Relaxed structures: BeO

In BeO, one O atom in 24 was replaced by Si or Ge. All runs used one cell of 48 atoms, in which the atoms and the lattice relaxed.

Si substituting for O in BeO (P63mc), 1 in 24, spin-polarized, relaxed in HSE06 (VASP):
{"group": "R3", "cell": {"a": 9.434, "c": 13.419}, "sites": [["Be", "3a", 0, 0, 0.1378], ["Be", "3a", 0, 0, 0.4948], ["Be", "3a", 0, 0, 0.8319], ["Be", "9b", 0.0035, 0.668, 0.0017], ["Be", "9b", 0.0047, 0.1644, 0.6664], ["Be", "9b", 0.0057, 0.5012, 0.8369], ["Be", "9b", 0.1332, 0.4657, 0.0153], ["Be", "9b", 0.1656, 0.8294, 0.5028], ["Be", "9b", 0.1668, 0.3349, 0.8313], ["Be", "9b", 0.1689, 0.0046, 0.9946], ["O", "3a", 0, 0, 0.6251], ["O", "3a", 0, 0, 0.9569], ["O", "9b", 0.0004, 0.1758, 0.4676], ["O", "9b", 0.0005, 0.5049, 0.2923], ["O", "9b", 0.0005, 0.1653, 0.7924], ["O", "9b", 0.0006, 0.6647, 0.7937], ["O", "9b", 0.006, 0.5006, 0.6241], ["O", "9b", 0.1605, 0.4925, 0.7817], ["O", "9b", 0.1678, 0.3402, 0.2961], ["Si", "3a", 0, 0, 0.2865]]}

Si substituting for O in BeO (P63mc), 1 in 24, spin-polarized, relaxed in PBEsol (VASP):
{"group": "R3", "cell": {"a": 9.458, "c": 13.464}, "sites": [["Be", "3a", 0, 0, 0.1375], ["Be", "3a", 0, 0, 0.4944], ["Be", "3a", 0, 0, 0.8318], ["Be", "9b", 0.0039, 0.668, 0.0018], ["Be", "9b", 0.0051, 0.1645, 0.6665], ["Be", "9b", 0.0062, 0.5017, 0.8372], ["Be", "9b", 0.1331, 0.4654, 0.0156], ["Be", "9b", 0.1656, 0.8293, 0.5028], ["Be", "9b", 0.167, 0.3352, 0.8314], ["Be", "9b", 0.169, 0.0048, 0.9944], ["O", "3a", 0, 0, 0.625], ["O", "3a", 0, 0, 0.9568], ["O", "9b", 0.0001, 0.1757, 0.4679], ["O", "9b", 0.0005, 0.5051, 0.2923], ["O", "9b", 0.0006, 0.1654, 0.7923], ["O", "9b", 0.0006, 0.6647, 0.7936], ["O", "9b", 0.0059, 0.5008, 0.6239], ["O", "9b", 0.1603, 0.4924, 0.7816], ["O", "9b", 0.1679, 0.3401, 0.2962], ["Si", "3a", 0, 0, 0.2864]]}

Si substituting for O in BeO (P63mc), 1 in 24, spin-polarized, relaxed in r2SCAN (VASP):
{"group": "R3", "cell": {"a": 9.463, "c": 13.462}, "sites": [["Be", "3a", 0, 0, 0.3279], ["Be", "3a", 0, 0, 0.6652], ["Be", "3a", 0, 0, 0.9717], ["Be", "9b", 0.0033, 0.668, 0.835], ["Be", "9b", 0.0047, 0.1642, 0.4997], ["Be", "9b", 0.0055, 0.501, 0.6701], ["Be", "9b", 0.1334, 0.4661, 0.8485], ["Be", "9b", 0.1655, 0.8293, 0.3362], ["Be", "9b", 0.1667, 0.3348, 0.6646], ["Be", "9b", 0.1688, 0.0046, 0.828], ["O", "3a", 0, 0, 0.4585], ["O", "3a", 0, 0, 0.7903], ["O", "9b", 0.0005, 0.5049, 0.1257], ["O", "9b", 0.0005, 0.176, 0.3009], ["O", "9b", 0.0005, 0.1652, 0.6257], ["O", "9b", 0.0006, 0.6647, 0.627], ["O", "9b", 0.0061, 0.5007, 0.4575], ["O", "9b", 0.1604, 0.4923, 0.6151], ["O", "9b", 0.168, 0.3404, 0.1295], ["Si", "3a", 0, 0, 0.12]]}

Si substituting for O in BeO (P63mc), 1 in 24, spin-polarized, relaxed in r2SCAN-L (VASP):
{"group": "R3", "cell": {"a": 9.465, "c": 13.479}, "sites": [["Be", "3a", 0, 0, 0.3287], ["Be", "3a", 0, 0, 0.6653], ["Be", "3a", 0, 0, 0.9723], ["Be", "9b", 0.0032, 0.668, 0.835], ["Be", "9b", 0.0046, 0.1643, 0.4998], ["Be", "9b", 0.0053, 0.501, 0.67], ["Be", "9b", 0.1339, 0.4667, 0.8483], ["Be", "9b", 0.1655, 0.8294, 0.3362], ["Be", "9b", 0.1667, 0.3348, 0.6647], ["Be", "9b", 0.1688, 0.0045, 0.8281], ["O", "3a", 0, 0, 0.4585], ["O", "3a", 0, 0, 0.7901], ["O", "9b", 0.0005, 0.1757, 0.3008], ["O", "9b", 0.0005, 0.5048, 0.1256], ["O", "9b", 0.0005, 0.1652, 0.6256], ["O", "9b", 0.0006, 0.6648, 0.6269], ["O", "9b", 0.0062, 0.5009, 0.4574], ["O", "9b", 0.1604, 0.4924, 0.6151], ["O", "9b", 0.1681, 0.3405, 0.1293], ["Si", "3a", 0, 0, 0.1199]]}

Ge substituting for O in BeO (P63mc), 1 in 24, spin-polarized, relaxed in HSE06 (VASP):
{"group": "R3", "cell": {"a": 9.443, "c": 13.428}, "sites": [["Be", "3a", 0, 0, 0.3277], ["Be", "3a", 0, 0, 0.6652], ["Be", "3a", 0, 0, 0.97], ["Be", "9b", 0.0035, 0.668, 0.8351], ["Be", "9b", 0.005, 0.1642, 0.4997], ["Be", "9b", 0.0058, 0.5012, 0.6704], ["Be", "9b", 0.1317, 0.4642, 0.849], ["Be", "9b", 0.1656, 0.8293, 0.3362], ["Be", "9b", 0.1668, 0.3348, 0.6646], ["Be", "9b", 0.169, 0.0049, 0.8277], ["Ge", "3a", 0, 0, 0.1196], ["O", "3a", 0, 0, 0.4583], ["O", "3a", 0, 0, 0.7903], ["O", "9b", 0.0004, 0.1763, 0.3011], ["O", "9b", 0.0005, 0.5051, 0.1257], ["O", "9b", 0.0006, 0.6647, 0.6271], ["O", "9b", 0.0006, 0.1652, 0.6257], ["O", "9b", 0.0065, 0.5007, 0.4575], ["O", "9b", 0.1604, 0.4922, 0.6148], ["O", "9b", 0.1679, 0.3407, 0.1297]]}

Ge substituting for O in BeO (P63mc), 1 in 24, spin-polarized, relaxed in PBEsol (VASP):
{"group": "R3", "cell": {"a": 9.465, "c": 13.47}, "sites": [["Be", "3a", 0, 0, 0.3275], ["Be", "3a", 0, 0, 0.6651], ["Be", "3a", 0, 0, 0.9698], ["Be", "9b", 0.0039, 0.668, 0.8352], ["Be", "9b", 0.0053, 0.1644, 0.4998], ["Be", "9b", 0.0063, 0.5016, 0.6706], ["Be", "9b", 0.132, 0.4643, 0.8491], ["Be", "9b", 0.1656, 0.8292, 0.3362], ["Be", "9b", 0.167, 0.3351, 0.6647], ["Be", "9b", 0.1692, 0.005, 0.8276], ["Ge", "3a", 0, 0, 0.1194], ["O", "3a", 0, 0, 0.4582], ["O", "3a", 0, 0, 0.7902], ["O", "9b", 0.0002, 0.176, 0.3013], ["O", "9b", 0.0006, 0.6646, 0.6271], ["O", "9b", 0.0006, 0.5053, 0.1257], ["O", "9b", 0.0007, 0.1653, 0.6257], ["O", "9b", 0.0063, 0.5008, 0.4573], ["O", "9b", 0.1602, 0.4922, 0.6147], ["O", "9b", 0.1679, 0.3405, 0.1297]]}

Ge substituting for O in BeO (P63mc), 1 in 24, spin-polarized, relaxed in r2SCAN (VASP):
{"group": "R3", "cell": {"a": 9.47, "c": 13.468}, "sites": [["Be", "3a", 0, 0, 0.1373], ["Be", "3a", 0, 0, 0.4941], ["Be", "3a", 0, 0, 0.8319], ["Be", "9b", 0.0033, 0.668, 0.0017], ["Be", "9b", 0.0049, 0.164, 0.6663], ["Be", "9b", 0.0056, 0.501, 0.8369], ["Be", "9b", 0.1322, 0.4649, 0.0154], ["Be", "9b", 0.1656, 0.8293, 0.5029], ["Be", "9b", 0.1667, 0.3347, 0.8313], ["Be", "9b", 0.169, 0.0049, 0.9946], ["Ge", "3a", 0, 0, 0.2864], ["O", "3a", 0, 0, 0.6251], ["O", "3a", 0, 0, 0.9571], ["O", "9b", 0.0005, 0.1764, 0.4676], ["O", "9b", 0.0005, 0.5051, 0.2923], ["O", "9b", 0.0006, 0.6646, 0.7938], ["O", "9b", 0.0006, 0.1651, 0.7924], ["O", "9b", 0.0066, 0.5007, 0.6243], ["O", "9b", 0.1605, 0.4922, 0.7815], ["O", "9b", 0.168, 0.3408, 0.2963]]}

Ge substituting for O in BeO (P63mc), 1 in 24, spin-polarized, relaxed in r2SCAN-L (VASP):
{"group": "R3", "cell": {"a": 9.474, "c": 13.489}, "sites": [["Be", "3a", 0, 0, 0.1376], ["Be", "3a", 0, 0, 0.4949], ["Be", "3a", 0, 0, 0.8319], ["Be", "9b", 0.0033, 0.668, 0.0017], ["Be", "9b", 0.0048, 0.1641, 0.6664], ["Be", "9b", 0.0054, 0.501, 0.8369], ["Be", "9b", 0.1324, 0.4651, 0.0154], ["Be", "9b", 0.1655, 0.8293, 0.503], ["Be", "9b", 0.1667, 0.3347, 0.8313], ["Be", "9b", 0.1689, 0.0048, 0.9946], ["Ge", "3a", 0, 0, 0.2862], ["O", "3a", 0, 0, 0.6251], ["O", "3a", 0, 0, 0.9569], ["O", "9b", 0.0005, 0.1762, 0.4676], ["O", "9b", 0.0005, 0.5051, 0.2923], ["O", "9b", 0.0006, 0.6647, 0.7937], ["O", "9b", 0.0006, 0.1651, 0.7923], ["O", "9b", 0.0067, 0.5009, 0.6242], ["O", "9b", 0.1604, 0.4921, 0.7815], ["O", "9b", 0.1681, 0.341, 0.2962]]}
